Relaxed structures: BaCo2Si

Biaxial strain was applied to BaCo2Si in the (0001) plane. Positive strain is tensile. Indices refer to the conventional cell of the ordered crystal (P63/mmc). The atoms and the rest of the lattice relaxed, so that the only stress is the imposed one.

BaCo2Si (P63/mmc), spin-polarized, relaxed in PBEsol (VASP):
{"group": "P6_3/mmc", "cell": {"a": 4.026, "c": 11.033}, "sites": [["Ba", "2c", "1/3", "2/3", 0.25], ["Co", "4f", "1/3", "2/3", 0.5196], ["Si", "2a", 0, 0, 0]]}

BaCo2Si (P63/mmc), spin-polarized, relaxed in LDA (our DFT code):
{"group": "P6_3/mmc", "cell": {"a": 3.978, "c": 10.9}, "sites": [["Ba", "2c", "1/3", "2/3", 0.25], ["Co", "4f", "1/3", "2/3", 0.5202], ["Si", "2a", 0, 0, 0]]}

BaCo2Si (P63/mmc), -1.2% biaxial strain in the (0001) plane, spin-polarized, relaxed in PBEsol (VASP) (doubtful):
{"group": "P6_3/mmc", "cell": {"a": 3.978, "c": 11.083}, "sites": [["Ba", "2c", "1/3", "2/3", 0.25], ["Co", "4f", "1/3", "2/3", 0.5217], ["Si", "2a", 0, 0, 0]]}

BaCo2Si (P63/mmc), -1.2% biaxial strain in the (0001) plane, spin-polarized, relaxed in LDA (our DFT code) (doubtful):
{"group": "P6_3/mmc", "cell": {"a": 3.931, "c": 10.973}, "sites": [["Ba", "2c", "1/3", "2/3", 0.25], ["Co", "4f", "1/3", "2/3", 0.5227], ["Si", "2a", 0, 0, 0]]}

BaCo2Si (P63/mmc), -1.2% biaxial strain in the (0001) plane, spin-polarized, relaxed in r2SCAN (our DFT code) (doubtful):
{"group": "P6_3/mmc", "cell": {"a": 4.047, "c": 11.517}, "sites": [["Ba", "2c", "1/3", "2/3", 0.25], ["Co", "4f", "1/3", "2/3", 0.5147], ["Si", "2a", 0, 0, 0]]}

BaCo2Si (P63/mmc), -2.4% biaxial strain in the (0001) plane, spin-polarized, relaxed in PBEsol (VASP) (doubtful):
{"group": "P6_3/mmc", "cell": {"a": 3.93, "c": 11.154}, "sites": [["Ba", "2c", "1/3", "2/3", 0.25], ["Co", "4f", "1/3", "2/3", 0.5247], ["Si", "2a", 0, 0, 0]]}

BaCo2Si (P63/mmc), -2.4% biaxial strain in the (0001) plane, spin-polarized, relaxed in LDA (our DFT code) (doubtful):
{"group": "P6_3/mmc", "cell": {"a": 3.883, "c": 11.033}, "sites": [["Ba", "2c", "1/3", "2/3", 0.25], ["Co", "4f", "1/3", "2/3", 0.5258], ["Si", "2a", 0, 0, 0]]}

BaCo2Si (P63/mmc), -2.4% biaxial strain in the (0001) plane, spin-polarized, relaxed in r2SCAN (our DFT code) (doubtful):
{"group": "P6_3/mmc", "cell": {"a": 3.998, "c": 11.567}, "sites": [["Ba", "2c", "1/3", "2/3", 0.25], ["Co", "4f", "1/3", "2/3", 0.5155], ["Si", "2a", 0, 0, 0]]}

BaCo2Si (P63/mmc), -3.6% biaxial strain in the (0001) plane, spin-polarized, relaxed in PBEsol (VASP) (doubtful):
{"group": "P6_3/mmc", "cell": {"a": 3.881, "c": 11.235}, "sites": [["Ba", "2c", "1/3", "2/3", 0.25], ["Co", "4f", "1/3", "2/3", 0.5282], ["Si", "2a", 0, 0, 0]]}

BaCo2Si (P63/mmc), -3.6% biaxial strain in the (0001) plane, spin-polarized, relaxed in LDA (our DFT code) (doubtful):
{"group": "P6_3/mmc", "cell": {"a": 3.835, "c": 11.122}, "sites": [["Ba", "2c", "1/3", "2/3", 0.25], ["Co", "4f", "1/3", "2/3", 0.528], ["Si", "2a", 0, 0, 0]]}

BaCo2Si (P63/mmc), -3.6% biaxial strain in the (0001) plane, spin-polarized, relaxed in r2SCAN (our DFT code) (doubtful):
{"group": "P6_3/mmc", "cell": {"a": 3.949, "c": 11.627}, "sites": [["Ba", "2c", "1/3", "2/3", 0.25], ["Co", "4f", "1/3", "2/3", 0.5168], ["Si", "2a", 0, 0, 0]]}

BaCo2Si (P63/mmc), -3.6% biaxial strain in the (0001) plane, other dimensions held, spin-polarized, relaxed in PBEsol (VASP):
{"group": "P6_3/mmc", "cell": {"a": 3.881, "c": 11.033}, "sites": [["Ba", "2c", "1/3", "2/3", 0.25], ["Co", "4f", "1/3", "2/3", 0.5283], ["Si", "2a", 0, 0, 0]]}

BaCo2Si (P63/mmc), -3.6% biaxial strain in the (0001) plane, other dimensions held, spin-polarized, relaxed in LDA (our DFT code) (doubtful):
{"group": "P6_3/mmc", "cell": {"a": 3.835, "c": 10.901}, "sites": [["Ba", "2c", "1/3", "2/3", 0.25], ["Co", "4f", "1/3", "2/3", 0.5281], ["Si", "2a", 0, 0, 0]]}

BaCo2Si (P63/mmc), -3.6% biaxial strain in the (0001) plane, other dimensions held, spin-polarized, relaxed in r2SCAN (our DFT code) (doubtful):
{"group": "P6_3/mmc", "cell": {"a": 3.949, "c": 11.476}, "sites": [["Ba", "2c", "1/3", "2/3", 0.25], ["Co", "4f", "1/3", "2/3", 0.5171], ["Si", "2a", 0, 0, 0]]}
